Hexagonal Sc2GeN from first principles

The starting structure is a calculated one from the Alexandria database (agm002292039).

Method
Structure relaxed by r2SCAN in our DFT code. Also run on that structure: the hybrid HSE06 (our DFT code). Relaxed separately: PBEsol (our DFT code) and the machine-learned potential PET-OMat-S.

Computing times, on virtual CPUs of a shared AMD EPYC server
Method | k-points | One run
r2SCAN (our DFT code) | 13×13×3 | 41 s on 1 CPU
r2SCAN (VASP) | 13×13×3 | not given
PBEsol (our DFT code) | 13×13×3 | 23 s on 1 CPU
r2SCAN+rVV10 (our DFT code) | 13×13×3 | 20 s on 1 CPU
HSE06 (our DFT code) | 12×12×3 | 83 s on 6 CPUs
PET-OMat-S | n/a | under 1 s on 1 CPU
One run is the wall time to compute the 8-atom cell from scratch, at fixed geometry with those k-points, plus any analysis of its bands, orbitals and charges, which differs between methods.

HSE06 tends to make a metal's bands too wide and its moments too large, so a GGA is often nearer to measurement. The density of states is a broadened average over interpolated bands, and can be 20% or more from the value at the Fermi level itself.

Structure
The crystal is hexagonal (P63/mmc). Its primitive cell in POSCAR format:
Sc2GeN
1.0
3.241 0 0
-1.6205 2.8068 0
0 0 13.4862
N Sc Ge
2 4 2
Direct
0 0 0
0 0 0.5
0.3333 0.6667 0.5902
0.6667 0.3333 0.4098
0.6667 0.3333 0.0902
0.3333 0.6667 0.9098
0.3333 0.6667 0.25
0.6667 0.3333 0.75

Stability
At 0 K, PBEsol finds no imaginary vibration at the zone centre, though PET-OMat-S finds a vibration that is very soft or unstable.

Properties
Formation energy (eV/atom): r2SCAN gives −1.456, PBEsol gives −1.437, PET-OMat-S gives −1.332
Volume per atom (Å³): r2SCAN gives 15.33, PBEsol gives 14.98, PET-OMat-S gives 15.55
Bulk modulus (GPa): PBEsol gives 131, PET-OMat-S gives 113
Density of states at E_F (states/eV per atom): r2SCAN gives 0.28, HSE06 gives 0.22, PBEsol gives 0.30
Shear modulus (GPa): PBEsol gives 90, PET-OMat-S gives 76
Debye temperature from elasticity (K): PBEsol gives 573, PET-OMat-S gives 530
Highest phonon at Γ (cm⁻¹): PBEsol gives 488, PET-OMat-S gives 459

It has no band gap in r2SCAN, and the states at the Fermi level are mainly Sc d. It has none in HSE06 either.